Relaxed structures: InAlSb2

Films of InAlSb2 with (100) faces were cut to different thicknesses. Each has the bulk's composition, and bare surfaces. Indices refer to the conventional cell of the ordered crystal (P-4m2). On the cubic axes of the simpler crystal in which Al and In aren't told apart, (100) is of the type {110}. The in-plane lattice was held at the bulk's, and all atoms relaxed.

InAlSb2 (P-4m2), relaxed in HSE06:
{"group": "P-4m2", "cell": {"a": 4.493, "c": 12.711}, "sites": [["Al", "2g", 0, 0.5, 0.8821], ["In", "2g", 0, 0.5, 0.3678], ["Sb", "1b", 0.5, 0.5, 0], ["Sb", "1c", 0.5, 0.5, 0.5], ["Sb", "2e", 0, 0, 0.2344]]}

InAlSb2 (P-4m2), relaxed in PBEsol:
{"group": "P-4m2", "cell": {"a": 4.482, "c": 12.649}, "sites": [["Al", "2g", 0, 0.5, 0.882], ["In", "2g", 0, 0.5, 0.3678], ["Sb", "1b", 0.5, 0.5, 0], ["Sb", "1c", 0.5, 0.5, 0.5], ["Sb", "2e", 0, 0, 0.2346]]}

The (100) surface of InAlSb2 (P-4m2), 6.7 Å film, relaxed in HSE06:
12
Lattice="4.493 0 0 0 12.7106 0 0 0 17.4819" pbc="T T F"
Sb 2.246 6.413 6.151
Sb 2.246 0.018 6.322
In 0 4.927 6.885
Al 0 11.449 7.016
Al 2.246 1.241 8.741
Sb 0 2.788 8.741
In 2.246 7.662 8.741
Sb 0 9.424 8.741
Al 0 11.449 10.466
In 0 4.927 10.597
Sb 2.246 0.018 11.16
Sb 2.246 6.413 11.331

The (100) surface of InAlSb2 (P-4m2), 6.7 Å film, relaxed in PBEsol:
12
Lattice="4.4819 0 0 0 12.649 0 0 0 17.4819" pbc="T T F"
Sb 2.241 6.39 6.152
Sb 2.241 0.029 6.311
In 0 4.914 6.913
Al 0 11.408 7.044
Al 2.241 1.208 8.741
Sb 0 2.76 8.741
In 2.241 7.595 8.741
Sb 0 9.359 8.741
Al 0 11.408 10.438
In 0 4.914 10.569
Sb 2.241 0.029 11.17
Sb 2.241 6.39 11.33

The (100) surface of InAlSb2 (P-4m2), 6.7 Å film, relaxed in r2SCAN:
12
Lattice="4.4981 0 0 0 12.7312 0 0 0 17.4819" pbc="T T F"
Sb 2.249 6.427 6.146
Sb 2.249 0.015 6.317
In 0 4.94 6.885
Al 0 11.464 7.009
Al 2.249 1.242 8.741
Sb 0 2.794 8.741
In 2.249 7.669 8.741
Sb 0 9.441 8.741
Al 0 11.464 10.473
In 0 4.94 10.596
Sb 2.249 0.015 11.164
Sb 2.249 6.427 11.336

The (100) surface of InAlSb2 (P-4m2), 11.2 Å film, relaxed in HSE06:
20
Lattice="4.493 0 0 0 12.7106 0 0 0 21.9638" pbc="T T F"
Sb 2.246 6.458 6.118
Sb 2.246 0.066 6.338
In 0 5.031 6.955
Al 0 11.555 7.106
In 2.246 7.836 8.61
Al 2.246 1.359 8.689
Sb 0 2.858 8.719
Sb 0 9.538 8.792
In 0 4.561 10.982
Sb 2.246 6.261 10.982
Al 0 11.084 10.982
Sb 2.246 12.617 10.982
Sb 0 2.858 13.245
Sb 0 9.538 13.172
Al 2.246 1.359 13.275
In 2.246 7.836 13.354
Al 0 11.555 14.858
In 0 5.031 15.008
Sb 2.246 0.066 15.626
Sb 2.246 6.458 15.845

The (100) surface of InAlSb2 (P-4m2), 11.2 Å film, relaxed in PBEsol:
20
Lattice="4.4819 0 0 0 12.649 0 0 0 21.9638" pbc="T T F"
Sb 2.241 6.431 6.132
Sb 2.241 0.082 6.333
In 0 5.022 6.998
Al 0 11.524 7.138
In 2.241 7.786 8.619
Al 2.241 1.339 8.696
Sb 0 2.834 8.728
Sb 0 9.482 8.793
In 0 4.534 10.982
Sb 2.241 6.226 10.982
Al 0 11.019 10.982
Sb 2.241 12.546 10.982
Sb 0 2.834 13.236
Sb 0 9.482 13.171
Al 2.241 1.339 13.268
In 2.241 7.786 13.344
Al 0 11.524 14.826
In 0 5.022 14.966
Sb 2.241 0.082 15.631
Sb 2.241 6.431 15.832

The (100) surface of InAlSb2 (P-4m2), 11.2 Å film, relaxed in r2SCAN:
20
Lattice="4.4981 0 0 0 12.7312 0 0 0 21.9638" pbc="T T F"
Sb 2.249 6.475 6.113
Sb 2.249 0.061 6.331
In 0 5.049 6.956
Al 0 11.568 7.093
In 2.249 7.847 8.611
Al 2.249 1.361 8.685
Sb 0 2.862 8.711
Sb 0 9.555 8.787
In 0 4.563 10.982
Sb 2.249 6.266 10.982
Al 0 11.102 10.982
Sb 2.249 12.639 10.982
Sb 0 9.555 13.176
Al 2.249 1.361 13.279
Sb 0 2.862 13.253
In 2.249 7.847 13.353
Al 0 11.568 14.871
In 0 5.049 15.008
Sb 2.249 0.061 15.633
Sb 2.249 6.475 15.851

The (100) surface of InAlSb2 (P-4m2), 15.7 Å film, relaxed in HSE06:
28
Lattice="4.493 0 0 0 12.7106 0 0 0 26.4457" pbc="T T F"
Sb 2.246 6.49 6.088
Sb 2.246 0.083 6.344
In 0 5.066 6.938
Al 0 11.582 7.13
In 2.246 7.875 8.573
Al 2.246 1.402 8.68
Sb 0 2.901 8.714
Sb 0 9.569 8.825
Sb 2.246 6.287 10.931
In 0 4.598 10.987
Al 0 11.128 11.014
Sb 2.246 12.644 10.967
Al 2.246 1.411 13.223
Sb 0 2.893 13.223
In 2.246 7.936 13.223
Sb 0 9.634 13.223
Al 0 11.128 15.432
In 0 4.598 15.459
Sb 2.246 6.287 15.514
Sb 2.246 12.644 15.479
Sb 0 9.569 17.621
Sb 0 2.901 17.732
Al 2.246 1.402 17.766
In 2.246 7.875 17.873
Al 0 11.582 19.316
In 0 5.066 19.508
Sb 2.246 0.083 20.102
Sb 2.246 6.49 20.358

The (100) surface of InAlSb2 (P-4m2), 15.7 Å film, relaxed in PBEsol:
28
Lattice="4.4819 0 0 0 12.649 0 0 0 26.4457" pbc="T T F"
Sb 2.241 6.466 6.106
Sb 2.241 0.095 6.345
In 0 5.059 6.983
Al 0 11.547 7.169
In 2.241 7.825 8.588
Al 2.241 1.387 8.689
Sb 0 2.881 8.729
Sb 0 9.512 8.837
Sb 2.241 6.253 10.94
In 0 4.573 10.992
Al 0 11.07 11.016
Sb 2.241 12.579 10.97
Al 2.241 1.399 13.223
Sb 0 2.875 13.223
In 2.241 7.895 13.223
Sb 0 9.583 13.223
Al 0 11.07 15.43
In 0 4.573 15.454
Sb 2.241 6.253 15.506
Sb 2.241 12.579 15.476
Sb 0 9.512 17.609
Sb 0 2.881 17.717
Al 2.241 1.387 17.757
In 2.241 7.825 17.857
Al 0 11.547 19.277
In 0 5.059 19.463
Sb 2.241 0.095 20.1
Sb 2.241 6.466 20.34

The (100) surface of InAlSb2 (P-4m2), 15.7 Å film, relaxed in r2SCAN:
28
Lattice="4.4981 0 0 0 12.7312 0 0 0 26.4457" pbc="T T F"
Sb 2.249 6.507 6.08
Sb 2.249 0.079 6.335
In 0 5.083 6.935
Al 0 11.594 7.113
In 2.249 7.886 8.571
Al 2.249 1.405 8.673
Sb 0 2.906 8.704
Sb 0 9.586 8.817
Sb 2.249 6.294 10.931
In 0 4.603 10.984
Al 0 11.146 11.01
Sb 2.249 12.665 10.964
Al 2.249 1.411 13.223
Sb 0 2.893 13.223
In 2.249 7.949 13.223
Sb 0 9.651 13.223
Al 0 11.146 15.436
In 0 4.603 15.462
Sb 2.249 6.294 15.515
Sb 2.249 12.665 15.482
Sb 0 9.586 17.629
Sb 0 2.906 17.741
Al 2.249 1.405 17.773
In 2.249 7.886 17.874
Al 0 11.594 19.333
In 0 5.083 19.511
Sb 2.249 0.079 20.111
Sb 2.249 6.507 20.366

The (100) surface of InAlSb2 (P-4m2), 20.2 Å film, relaxed in HSE06:
36
Lattice="4.493 0 0 0 12.7106 0 0 0 30.9276" pbc="T T F"
Sb 2.246 6.508 6.076
Sb 2.246 0.094 6.344
In 0 5.084 6.931
Al 0 11.597 7.137
In 2.246 7.898 8.557
Al 2.246 1.418 8.676
Sb 0 2.917 8.706
Sb 0 9.588 8.837
Sb 2.246 6.301 10.907
In 0 4.613 10.98
Al 0 11.146 11.031
Sb 2.246 12.663 10.968
Al 2.246 1.437 13.217
Sb 0 2.918 13.223
In 2.246 7.96 13.185
Sb 0 9.655 13.246
In 0 4.622 15.464
Sb 2.246 6.301 15.464
Al 0 11.153 15.464
Sb 2.246 12.652 15.464
Al 2.246 1.437 17.711
Sb 0 2.918 17.705
In 2.246 7.96 17.743
Sb 0 9.655 17.682
In 0 4.613 19.948
Al 0 11.146 19.897
Sb 2.246 6.301 20.02
Sb 2.246 12.663 19.96
Sb 0 9.588 22.091
Sb 0 2.917 22.221
Al 2.246 1.418 22.251
In 2.246 7.898 22.371
Al 0 11.597 23.791
In 0 5.084 23.997
Sb 2.246 0.094 24.584
Sb 2.246 6.508 24.852

The (100) surface of InAlSb2 (P-4m2), 20.2 Å film, relaxed in PBEsol:
36
Lattice="4.4819 0 0 0 12.649 0 0 0 30.9276" pbc="T T F"
Sb 2.241 6.483 6.099
Sb 2.241 0.106 6.35
In 0 5.078 6.982
Al 0 11.564 7.183
In 2.241 7.851 8.577
Al 2.241 1.402 8.691
Sb 0 2.896 8.727
Sb 0 9.533 8.858
Sb 2.241 6.268 10.919
In 0 4.588 10.991
Al 0 11.088 11.043
Sb 2.241 12.598 10.977
Al 2.241 1.428 13.221
Sb 0 2.903 13.23
In 2.241 7.918 13.189
Sb 0 9.603 13.254
In 0 4.6 15.464
Sb 2.241 6.27 15.464
Al 0 11.098 15.464
Sb 2.241 12.59 15.464
Al 2.241 1.428 17.707
Sb 0 2.903 17.697
In 2.241 7.918 17.738
Sb 0 9.603 17.674
In 0 4.588 19.937
Al 0 11.088 19.885
Sb 2.241 6.268 20.009
Sb 2.241 12.598 19.951
Sb 0 9.533 22.07
Al 2.241 1.402 22.237
Sb 0 2.896 22.201
In 2.241 7.851 22.351
Al 0 11.564 23.745
In 0 5.078 23.945
Sb 2.241 0.106 24.577
Sb 2.241 6.483 24.828

The (100) surface of InAlSb2 (P-4m2), 20.2 Å film, relaxed in r2SCAN:
36
Lattice="4.4981 0 0 0 12.7312 0 0 0 30.9276" pbc="T T F"
Sb 2.249 6.525 6.065
Sb 2.249 0.09 6.332
In 0 5.102 6.925
Al 0 11.61 7.117
In 2.249 7.909 8.553
Al 2.249 1.42 8.667
Sb 0 2.922 8.693
Sb 0 9.606 8.827
Sb 2.249 6.309 10.904
In 0 4.617 10.974
Al 0 11.165 11.024
Sb 2.249 12.684 10.963
Al 2.249 1.438 13.215
Sb 0 2.92 13.221
In 2.249 7.972 13.182
Sb 0 9.673 13.242
In 0 4.63 15.464
Sb 2.249 6.312 15.464
Al 0 11.17 15.464
Sb 2.249 12.671 15.464
Al 2.249 1.438 17.713
Sb 0 2.92 17.706
In 2.249 7.972 17.746
Sb 0 9.673 17.685
Al 0 11.165 19.903
In 0 4.617 19.954
Sb 2.249 6.309 20.024
Sb 2.249 12.684 19.965
Sb 0 9.606 22.101
Sb 0 2.922 22.234
Al 2.249 1.42 22.26
In 2.249 7.909 22.374
Al 0 11.61 23.81
In 0 5.102 24.003
Sb 2.249 0.09 24.595
Sb 2.249 6.525 24.862
